Relaxed structures: AlN

In AlN, a fraction x of the Al atoms was replaced by Sc. Every composition used one cell of 8 atoms with 4 of these sites, and the atoms and the lattice relaxed.

AlN (F-43m), relaxed in revTPSS (VASP):
{"group": "F-43m", "cell": {"a": 4.384}, "sites": [["Al", "4a", 0, 0, 0], ["N", "4c", 0.25, 0.25, 0.25]]}

ScAl3N4 (P-43m), relaxed in PBE (VASP):
{"group": "P-43m", "cell": {"a": 4.529}, "sites": [["Al", "3c", 0, 0.5, 0.5], ["N", "4e", 0.263, 0.263, 0.263], ["Sc", "1a", 0, 0, 0]]}

ScAlN2 (P-4m2), relaxed in PBE (VASP):
{"group": "P-4m2", "cell": {"a": 3.279, "c": 4.684}, "sites": [["Al", "1a", 0, 0, 0], ["N", "2g", 0, 0.5, 0.7762], ["Sc", "1c", 0.5, 0.5, 0.5]]}

ScAlN2 (P-4m2), relaxed in revTPSS (VASP):
{"group": "P-4m2", "cell": {"a": 3.273, "c": 4.683}, "sites": [["Al", "1a", 0, 0, 0], ["N", "2g", 0, 0.5, 0.7782], ["Sc", "1c", 0.5, 0.5, 0.5]]}

Sc3AlN4 (P-43m), relaxed in PBE (VASP):
{"group": "P-43m", "cell": {"a": 4.774}, "sites": [["Al", "1a", 0, 0, 0], ["N", "4e", 0.2367, 0.2367, 0.2367], ["Sc", "3c", 0, 0.5, 0.5]]}

ScN (F-43m), relaxed in PBE (VASP):
{"group": "F-43m", "cell": {"a": 4.895}, "sites": [["N", "4c", 0.25, 0.25, 0.25], ["Sc", "4a", 0, 0, 0]]}

ScN (F-43m), relaxed in revTPSS (VASP):
{"group": "F-43m", "cell": {"a": 4.9}, "sites": [["N", "4c", 0.25, 0.25, 0.25], ["Sc", "4a", 0, 0, 0]]}
